Relaxed structures from a DFT study of Gd on In's site in InP (F-43m); neutral

They can include metastable forms, forms that only their symmetry keeps from distorting, and reference structures, such as a clean host or a free molecule. Many lattices were held, and may come from another functional.

A supercell with the defect (1 Gd, 31 In and 32 P atoms), relaxed in r2SCAN:
64
Lattice="0 11.8937 0 -11.8937 0 0 0 0 11.8937" pbc="T T T"
In -8.892 2.996 0.008
In -5.946 5.94 0.001
In 0.001 5.941 0.001
In -3.001 8.887 0.008
In -5.946 11.888 0.001
Gd 0.001 11.888 0.001
P -4.458 1.481 1.488
P -7.417 4.47 1.496
P -1.487 4.454 1.488
P -10.406 7.429 1.488
P -4.475 7.412 1.495
P -7.435 10.402 1.487
P -10.334 1.554 1.56
P -1.559 10.329 1.559
In -8.892 0.002 3.002
In -11.886 2.996 3.002
In -5.942 2.967 2.974
In -8.92 5.944 2.974
In -2.973 5.938 2.975
In -5.951 8.914 2.974
In -0.007 8.887 3.002
In -3 11.88 3.002
P -7.417 1.489 4.477
P -1.487 1.481 4.459
P -10.398 4.469 4.477
P -4.46 4.455 4.461
P -7.433 7.427 4.461
P -1.494 7.412 4.477
P -10.406 10.402 4.459
P -4.475 10.392 4.476
In -2.973 2.968 5.943
In -5.946 5.941 5.948
In 0.001 5.941 5.948
In -8.92 8.914 5.943
In -5.946 11.887 5.948
In 0.001 11.888 5.948
In -8.919 2.968 5.952
In -2.973 8.914 5.952
P -10.406 1.481 7.436
P -4.475 1.489 7.418
P -7.433 4.455 7.434
P -1.494 4.469 7.418
P -10.398 7.412 7.419
P -4.459 7.427 7.434
P -7.418 10.393 7.419
P -1.486 10.402 7.436
In -3.001 0.003 8.893
In -5.951 2.967 8.921
In -0.006 2.996 8.893
In -8.919 5.938 8.921
In -2.973 5.944 8.921
In -11.886 8.887 8.893
In -5.942 8.915 8.921
In -8.892 11.88 8.894
P -1.558 1.554 10.336
P -10.335 10.328 10.336
P -7.435 1.481 10.407
P -10.406 4.454 10.407
P -4.475 4.469 10.399
P -7.417 7.412 10.4
P -1.487 7.429 10.407
P -4.458 10.402 10.407
In -3.001 2.996 11.888
In -8.892 8.886 11.887

A supercell with the defect (1 Gd, 107 In and 108 P atoms), relaxed in r2SCAN:
216
Lattice="0 17.8406 0 -17.8406 0 0 0 0 17.8406" pbc="T T T"
In -11.896 0 0
In -5.945 0 0
In -14.834 3.007 0.011
In -8.92 2.975 0
In 0 5.945 0
In -5.962 5.962 0.004
In -14.866 8.921 0
In -8.92 8.921 0
In -2.975 8.92 0.001
In -11.878 11.878 0.004
In 0 11.896 0
In -3.005 14.836 0.01
In -8.921 14.866 0
P -10.407 1.486 1.486
P -4.459 1.488 1.489
P -13.354 4.487 1.493
P -7.436 4.462 1.489
P -1.488 4.459 1.488
P -16.355 7.434 1.486
P -10.4 7.44 1.491
P -4.462 7.436 1.489
P -13.379 10.405 1.489
P -7.439 10.401 1.491
P -1.486 10.407 1.486
P -16.352 13.381 1.489
P -10.405 13.379 1.489
P -4.485 13.356 1.493
P -13.381 16.352 1.488
P -7.434 16.355 1.486
P -16.278 1.563 1.565
P -1.558 16.283 1.558
In -14.834 0.008 3.007
In -8.921 0 2.975
In -17.832 3.006 3.007
In -11.888 2.976 2.976
In -5.948 2.973 2.974
In -8.92 5.948 2.977
In -2.974 5.948 2.974
In -14.865 5.954 2.976
In -11.892 8.921 2.977
In -5.948 8.92 2.977
In -0.001 8.92 2.975
In -14.867 11.892 2.974
In -8.921 11.892 2.977
In -2.976 11.888 2.975
In -0.01 14.836 3.005
In -11.893 14.867 2.974
In -5.953 14.866 2.975
In -3.005 17.831 3.005
P -13.355 1.493 4.486
P -7.436 1.489 4.462
P -1.489 1.488 4.46
P -16.348 4.486 4.486
P -10.405 4.463 4.463
P -4.46 4.46 4.461
P -13.377 7.436 4.463
P -7.434 7.434 4.463
P -1.489 7.436 4.462
P -16.352 10.405 4.462
P -10.407 10.407 4.463
P -4.463 10.405 4.463
P -13.381 13.38 4.46
P -7.435 13.378 4.463
P -1.493 13.356 4.485
P -4.485 16.348 4.485
P -16.353 16.352 4.46
P -10.405 16.352 4.462
In 0 0 5.945
In -8.919 2.977 5.948
In -2.974 2.973 5.949
In -11.892 5.948 5.948
In -5.947 5.947 5.947
In -14.864 8.921 5.948
In -8.92 8.92 5.948
In -2.977 8.92 5.948
In -11.894 11.894 5.947
In -5.948 11.893 5.948
In -14.867 14.867 5.948
In -8.921 14.864 5.948
In -5.962 0.004 5.961
In -14.865 2.976 5.954
In -0.004 5.962 5.962
In -17.837 11.879 5.961
In -2.976 14.865 5.953
In -11.878 17.836 5.962
P -16.354 1.486 7.434
P -10.401 1.491 7.44
P -4.462 1.488 7.436
P -13.377 4.463 7.436
P -7.434 4.463 7.434
P -1.489 4.462 7.436
P -16.349 7.439 7.44
P -10.406 7.435 7.434
P -4.463 7.434 7.434
P -13.378 10.407 7.434
P -7.434 10.407 7.434
P -1.491 10.401 7.439
P -16.352 13.379 7.436
P -10.407 13.378 7.434
P -4.463 13.378 7.435
P -7.439 16.35 7.44
P -13.379 16.352 7.436
P -1.486 16.355 7.433
In -14.866 0 8.92
In -8.92 0 8.92
In -2.975 -0.001 8.921
In -11.893 2.977 8.921
In -5.948 2.977 8.919
In 0 2.975 8.92
In -14.864 5.948 8.921
In -8.921 5.948 8.921
In -2.977 5.948 8.92
In -11.893 8.92 8.921
In -5.948 8.921 8.92
In 0 8.921 8.92
In -14.864 11.893 8.919
In -8.92 11.892 8.92
In -2.977 11.893 8.921
In -11.892 14.864 8.92
In -5.948 14.864 8.921
In -0.001 14.866 8.92
P -13.38 1.489 10.405
P -7.44 1.491 10.401
P -1.486 1.486 10.407
P -16.352 4.461 10.405
P -10.407 4.463 10.407
P -4.463 4.463 10.405
P -13.378 7.433 10.407
P -7.434 7.435 10.406
P -1.491 7.44 10.4
P -16.349 10.4 10.401
P -10.406 10.406 10.406
P -4.463 10.407 10.407
P -13.378 13.378 10.405
P -7.434 13.378 10.407
P -1.489 13.379 10.405
P -16.355 16.355 10.407
P -10.4 16.35 10.4
P -4.462 16.352 10.405
In -11.878 0.005 11.878
In 0 0 11.896
In -14.868 2.973 11.894
In -8.922 2.977 11.893
In -2.976 2.976 11.887
In -11.894 5.946 11.894
In -5.948 5.949 11.892
In -17.836 5.962 11.878
In -14.864 8.919 11.893
In -8.921 8.92 11.893
In -2.977 8.921 11.892
In -11.892 11.892 11.892
In -5.947 11.894 11.894
In -0.004 11.878 11.878
In -14.865 14.865 11.887
In -8.92 14.864 11.892
In -2.974 14.866 11.893
In -5.962 17.837 11.878
P -16.353 1.488 13.382
P -10.405 1.489 13.38
P -4.486 1.493 13.354
P -13.381 4.46 13.381
P -7.436 4.463 13.377
P -1.493 4.487 13.354
P -16.352 7.436 13.38
P -10.407 7.433 13.378
P -4.463 7.436 13.377
P -13.377 10.405 13.377
P -7.434 10.407 13.378
P -1.489 10.405 13.379
P -16.348 13.355 13.355
P -10.405 13.378 13.377
P -4.461 13.38 13.381
P -13.354 16.348 13.354
P -7.436 16.352 13.379
P -1.488 16.352 13.382
In -3.007 0.008 14.834
In -0.011 3.007 14.834
In -17.832 14.833 14.834
In -14.834 17.83 14.834
In -8.92 0 14.866
In -11.894 2.973 14.868
In -5.953 2.976 14.865
In -14.868 5.947 14.868
In -8.922 5.948 14.864
In -2.975 5.953 14.865
In -11.893 8.919 14.864
In -5.948 8.921 14.864
In 0 8.92 14.866
In -14.865 11.887 14.865
In -8.92 11.893 14.864
In -2.974 11.892 14.867
In -11.887 14.865 14.865
In -5.949 14.867 14.867
P -1.565 1.563 16.278
P -4.486 4.486 16.348
P -7.44 7.44 16.349
P -10.401 10.4 16.349
P -13.354 13.355 16.348
P -16.278 16.276 16.278
P -13.383 1.488 16.353
P -7.434 1.486 16.354
P -16.353 4.458 16.353
P -10.405 4.461 16.352
P -13.38 7.436 16.352
P -1.486 7.434 16.355
P -16.354 10.407 16.354
P -4.462 10.404 16.352
P -7.436 13.379 16.352
P -1.489 13.381 16.353
P -10.407 16.355 16.354
P -4.46 16.352 16.352
Gd -17.836 0.005 17.836
In -3.007 3.007 17.832
In -11.878 5.962 17.836
In -5.962 11.879 17.837
In -14.834 14.833 17.832

A supercell with the defect (1 Gd, 31 In and 32 P atoms), relaxed in HSE06 with r2SCAN's correction to the forces for the k-mesh:
64
Lattice="0 11.8446 0 -11.8446 0 0 0 0 11.8446" pbc="T T T"
Gd -0.001 -0.001 0.001
In -8.856 2.989 0.007
In -5.923 5.921 0.001
In -0.001 5.921 0.001
In -2.99 8.855 0.007
In -5.923 11.843 0.001
P -4.44 1.482 1.48
P -1.48 4.442 1.48
P -7.387 4.458 1.488
P -10.363 7.405 1.48
P -4.456 7.389 1.487
P -7.403 10.365 1.48
P -10.29 1.556 1.553
P -1.554 10.292 1.553
In -8.856 0.007 2.989
In -11.839 2.988 2.99
In -5.92 2.961 2.962
In -8.884 5.925 2.963
In -2.962 5.919 2.962
In -5.927 8.882 2.962
In -0.007 8.855 2.99
In -2.99 11.837 2.99
P -1.48 1.482 4.44
P -4.441 4.444 4.441
P -7.402 7.403 4.442
P -10.363 10.365 4.439
P -7.386 1.489 4.456
P -10.355 4.458 4.456
P -1.487 7.389 4.456
P -4.456 10.357 4.456
In -8.884 2.96 5.927
In -2.962 2.961 5.919
In -5.923 5.921 5.923
In -0.001 5.921 5.923
In -8.884 8.883 5.92
In -2.962 8.882 5.927
In -5.923 11.843 5.923
In -0.001 11.843 5.923
P -10.363 1.482 7.403
P -4.456 1.49 7.386
P -7.402 4.443 7.402
P -1.488 4.458 7.387
P -10.356 7.389 7.387
P -4.441 7.403 7.402
P -7.387 10.358 7.387
P -1.48 10.365 7.403
In -2.99 0.007 8.856
In -5.927 2.96 8.884
In -0.007 2.989 8.856
In -8.884 5.919 8.884
In -2.962 5.925 8.884
In -11.839 8.855 8.857
In -5.92 8.883 8.884
In -8.857 11.837 8.857
P -1.553 1.556 10.29
P -10.29 10.292 10.29
P -7.403 1.482 10.363
P -10.362 4.442 10.362
P -4.456 4.457 10.355
P -7.386 7.389 10.355
P -1.48 7.405 10.363
P -4.44 10.365 10.362
In -2.99 2.988 11.839
In -8.856 8.855 11.839

A supercell with the defect (1 Gd, 31 In and 32 P atoms), relaxed in PBEsol with r2SCAN's correction to the forces for the k-mesh:
64
Lattice="0 11.8636 0 -11.8636 0 0 0 0 11.8636" pbc="T T T"
In -5.933 -0.001 0.001
Gd -0.001 -0.001 0.001
In -8.872 2.991 0.007
In -5.933 5.931 0.001
In -0.001 5.931 0.001
In -2.993 8.87 0.007
P -4.446 1.484 1.482
P -10.312 1.551 1.549
P -1.482 4.448 1.482
P -7.399 4.465 1.49
P -10.38 7.417 1.482
P -4.463 7.401 1.49
P -1.549 10.314 1.549
P -7.415 10.382 1.482
In -8.872 0.006 2.993
In -11.858 2.991 2.993
In -5.929 2.965 2.967
In -8.899 5.934 2.967
In -2.967 5.927 2.967
In -5.936 8.897 2.967
In -0.008 8.87 2.993
In -2.993 11.856 2.993
P -1.482 1.484 4.446
P -4.448 4.45 4.448
P -7.413 7.415 4.448
P -10.38 10.382 4.446
P -7.399 1.492 4.463
P -10.372 4.465 4.463
P -1.49 7.401 4.463
P -4.463 10.374 4.463
In -5.933 -0.001 5.933
In -0.001 -0.001 5.933
In -8.899 2.965 5.936
In -2.967 2.965 5.929
In -5.933 5.931 5.933
In -0.001 5.931 5.933
In -8.899 8.897 5.929
In -2.967 8.897 5.936
P -10.38 1.484 7.415
P -4.463 1.492 7.399
P -7.413 4.45 7.413
P -1.49 4.465 7.399
P -10.372 7.401 7.399
P -4.448 7.415 7.413
P -7.399 10.374 7.399
P -1.482 10.382 7.415
In -2.993 0.006 8.872
In -5.936 2.965 8.899
In -0.008 2.991 8.872
In -8.899 5.927 8.899
In -2.967 5.934 8.899
In -11.858 8.87 8.872
In -5.929 8.897 8.899
In -8.872 11.856 8.872
P -1.549 1.551 10.312
P -10.312 10.314 10.312
P -7.415 1.484 10.38
P -10.38 4.448 10.38
P -4.463 4.465 10.372
P -7.399 7.401 10.372
P -1.482 7.417 10.38
P -4.446 10.382 10.38
In -2.993 2.991 11.858
In -8.872 8.87 11.858
